Ti2VMo2 (R-3m)

This crystal was built from Ti2TaMo2 (R-3m) by replacing Ta by V.

How was it computed?
Our DFT code relaxed the cell in r2SCAN, with our DFT code's soft PAW datasets, plane waves to 500 eV, Gaussian smearing of 0.1 eV. A copy was also relaxed with PBEsol (our DFT code).

Computing times, on virtual CPUs of a shared AMD EPYC server
Method | k-points | One run
r2SCAN (our DFT code) | 9×9×9 | 29 s on 1 CPU
PBEsol (our DFT code) | 9×9×9 | 19 s on 1 CPU
MS0 (VASP) | 9×9×9 | not given
r2SCAN+SOC (our DFT code) | 9×9×9 | 79 s on 1 CPU
HSE06 (our DFT code) | 7×7×7 | 67 s on 2 CPUs
One run is the wall time to compute the 5-atom cell from scratch, at fixed geometry with those k-points, plus any analysis of its bands, orbitals and charges, which differs between methods.

The plasma energy is the unscreened one, from the bands' slopes on the Fermi surface, which was sampled on a fine grid of its own, and not on the k-mesh. It is not the plasmon's energy, which is shifted by transitions between bands. Among metals that have been measured, Drude fits to optical data mostly come within 10% of such values for simple and noble metals. They are up to about 40% lower for transition metals and their compounds, and lower still for strongly correlated ones. The mean over directions is a root mean square. The resistivity is only the part that phonons cause in a perfect, ordered crystal, by the Boltzmann equation with harmonic phonons and no thermal expansion. In tests, half of 74 compounds measured 1.1 to 2 times r2SCAN's value, or 1.2 to 2.1 times PBEsol's, in part from their defects. A quarter measured more, carbides often several times as much, and a few about a third less than was computed. With a mean free path under about 3 nm a real metal's resistivity begins to saturate. That is left out, and may be why PBEsol puts titanium's and vanadium's about 25% high. Vanadium's is 60% high in r2SCAN, which makes its coupling too strong. The mean over directions is the inverse of the mean conductivity, and is near a polycrystal's value.

Where are the atoms?
The crystal is trigonal (R-3m). Its primitive cell in POSCAR format:
Ti2VMo2
1.0
2.21 1.276 4.5461
-2.21 1.276 4.5461
0 -2.5519 4.5461
Ti Mo V
2 2 1
Direct
0.2078 0.2078 0.2078
0.7922 0.7922 0.7922
0.4046 0.4046 0.4046
0.5954 0.5954 0.5954
0 0 0

What does the calculation predict?
Formation energy (eV/atom): r2SCAN gives −0.074, PBEsol gives −0.085
Volume per atom (Å³): r2SCAN gives 15.38, PBEsol gives 14.97
Resistivity from phonons at 300 K (mean over directions), in μΩ cm: r2SCAN gives 56.0, PBEsol gives 44.4
Drude plasma energy (mean over directions), in eV: r2SCAN gives 4.53, PBEsol gives 4.76

It has no band gap in r2SCAN, and the states at the Fermi level are mainly Ti d and Mo d. It has none in HSE06 either.

What is known of its stability?
At 0 K, r2SCAN finds no imaginary vibration in a supercell of 320 atoms.